Relaxed structures: Th2NAsO

One point defect at a time was put into Th2NAsO: N vacancy; Th vacancy (next to 3 N and 1 O); Th vacancy (next to 1 N and 3 O). The perfect cell has 30 atoms. Its lattice was held, and the atoms relaxed.

Th2NAsO (P3m1), relaxed in r2SCAN (VASP):
{"group": "P3m1", "cell": {"a": 4.058, "c": 6.995}, "sites": [["As", "1c", "2/3", "1/3", 0.7104], ["N", "1b", "1/3", "2/3", 0.1005], ["O", "1a", 0, 0, 0.3459], ["Th", "1a", 0, 0, 0], ["Th", "1b", "1/3", "2/3", 0.4352]]}

A neutral N vacancy in Th2NAsO (P3m1), 30-atom cell, spin-polarized, relaxed in r2SCAN (VASP):
{"group": "P31m", "cell": {"a": 7.029, "c": 13.989}, "sites": [["As", "3c", 0, 0.3287, 0.8566], ["As", "3c", 0, 0.3338, 0.355], ["N", "1a", 0, 0, 0.5502], ["N", "2b", "1/3", "2/3", 0.0498], ["N", "2b", "1/3", "2/3", 0.5501], ["O", "3c", 0, 0.6659, 0.673], ["O", "3c", 0, 0.673, 0.171], ["Th", "1a", 0, 0, 0.223], ["Th", "1a", 0, 0, 0.7178], ["Th", "2b", "1/3", "2/3", 0.2165], ["Th", "2b", "1/3", "2/3", 0.7179], ["Th", "3c", 0, 0.6482, 0.9991], ["Th", "3c", 0, 0.6664, 0.5008]]}

A neutral N vacancy in Th2NAsO (P3m1), 30-atom cell, spin-polarized, relaxed in PBEsol (VASP):
{"group": "P31m", "cell": {"a": 6.957, "c": 13.887}, "sites": [["As", "3c", 0, 0.3282, 0.8572], ["As", "3c", 0, 0.3347, 0.3553], ["N", "1a", 0, 0, 0.5496], ["N", "2b", "1/3", "2/3", 0.0494], ["N", "2b", "1/3", "2/3", 0.5497], ["O", "3c", 0, 0.666, 0.6733], ["O", "3c", 0, 0.6745, 0.1703], ["Th", "1a", 0, 0, 0.2245], ["Th", "1a", 0, 0, 0.7178], ["Th", "2b", "1/3", "2/3", 0.2166], ["Th", "2b", "1/3", "2/3", 0.7181], ["Th", "3c", 0, 0.648, 0.9986], ["Th", "3c", 0, 0.6664, 0.5009]]}

A neutral Th vacancy (next to 3 N and 1 O) in Th2NAsO (P3m1), 30-atom cell, spin-polarized, relaxed in r2SCAN (VASP):
{"group": "P31m", "cell": {"a": 7.029, "c": 13.989}, "sites": [["As", "3c", 0, 0.6635, 0.3579], ["As", "3c", 0, 0.6875, 0.8538], ["N", "3c", 0, 0.3338, 0.5484], ["N", "3c", 0, 0.3972, 0.055], ["O", "1a", 0, 0, 0.1858], ["O", "1a", 0, 0, 0.6695], ["O", "2b", "1/3", "2/3", 0.183], ["O", "2b", "1/3", "2/3", 0.6714], ["Th", "1a", 0, 0, 0.4993], ["Th", "2b", "1/3", "2/3", 0.0026], ["Th", "2b", "1/3", "2/3", 0.4983], ["Th", "3c", 0, 0.3294, 0.2089], ["Th", "3c", 0, 0.3361, 0.713]]}

A neutral Th vacancy (next to 3 N and 1 O) in Th2NAsO (P3m1), 30-atom cell, spin-polarized, relaxed in PBEsol (VASP):
{"group": "P31m", "cell": {"a": 6.957, "c": 13.887}, "sites": [["As", "3c", 0, 0.6631, 0.3575], ["As", "3c", 0, 0.6845, 0.8544], ["N", "3c", 0, 0.3336, 0.5478], ["N", "3c", 0, 0.3935, 0.0541], ["O", "1a", 0, 0, 0.1866], ["O", "1a", 0, 0, 0.6704], ["O", "2b", "1/3", "2/3", 0.1822], ["O", "2b", "1/3", "2/3", 0.6714], ["Th", "1a", 0, 0, 0.4994], ["Th", "2b", "1/3", "2/3", 0.0019], ["Th", "2b", "1/3", "2/3", 0.4986], ["Th", "3c", 0, 0.3294, 0.2094], ["Th", "3c", 0, 0.3357, 0.7138]]}

A neutral Th vacancy (next to 1 N and 3 O) in Th2NAsO (P3m1), 30-atom cell, relaxed in r2SCAN (VASP):
29
Lattice="0 7.0288 0 -6.0872 -3.5144 0 0 0 13.9891" pbc="T T T"
Th -4.057 -0.069 0.039
Th -6.032 3.54 0.039
Th -1.934 3.454 0.062
N -6.051 -1.197 0.452
N -4.002 2.283 0.642
N -1.954 5.831 0.642
O -3.72 0.12 2.408
O -6.026 3.154 2.408
O -2.389 3.717 2.464
Th -4.02 2.265 2.918
Th -1.947 5.856 2.918
As -5.776 -1.356 4.336
As -6.035 0.995 5.071
As -1.854 1.206 5.071
Th -4.004 0.01 7.124
Th -6.073 3.455 7.124
Th -1.886 3.426 7.155
N -4.004 2.339 7.705
N -2.003 5.804 7.705
N -6.016 -1.218 7.808
O -3.993 -0.007 9.433
O -6.053 3.454 9.433
O -1.963 3.471 9.458
Th -4.006 2.311 10.138
Th -1.98 5.82 10.138
Th -6.026 -1.212 10.175
As -2 1.124 11.952
As -6.036 1.162 11.952
As -3.978 4.635 11.955

A neutral Th vacancy (next to 1 N and 3 O) in Th2NAsO (P3m1), 30-atom cell, relaxed in PBEsol (VASP):
29
Lattice="0 6.9575 0 -6.0254 -3.4787 0 0 0 13.8867" pbc="T T T"
Th -4.011 -0.065 0.035
Th -5.97 3.499 0.035
Th -1.921 3.423 0.061
N -5.987 -1.187 0.443
N -3.966 2.262 0.643
N -1.938 5.775 0.643
O -3.712 0.104 2.405
O -5.967 3.155 2.405
O -2.339 3.664 2.445
Th -3.982 2.246 2.912
Th -1.932 5.797 2.912
As -5.734 -1.333 4.258
As -5.976 1.01 5.037
As -1.859 1.184 5.037
Th -3.957 0.005 7.061
Th -6.004 3.417 7.061
Th -1.869 3.393 7.093
N -3.958 2.305 7.648
N -1.971 5.746 7.648
N -5.951 -1.208 7.73
O -3.952 -0.018 9.367
O -5.982 3.424 9.367
O -1.939 3.434 9.391
Th -5.96 -1.203 10.094
Th -3.962 2.285 10.063
Th -1.955 5.76 10.063
As -5.973 1.149 11.877
As -1.978 1.112 11.877
As -3.934 4.585 11.879
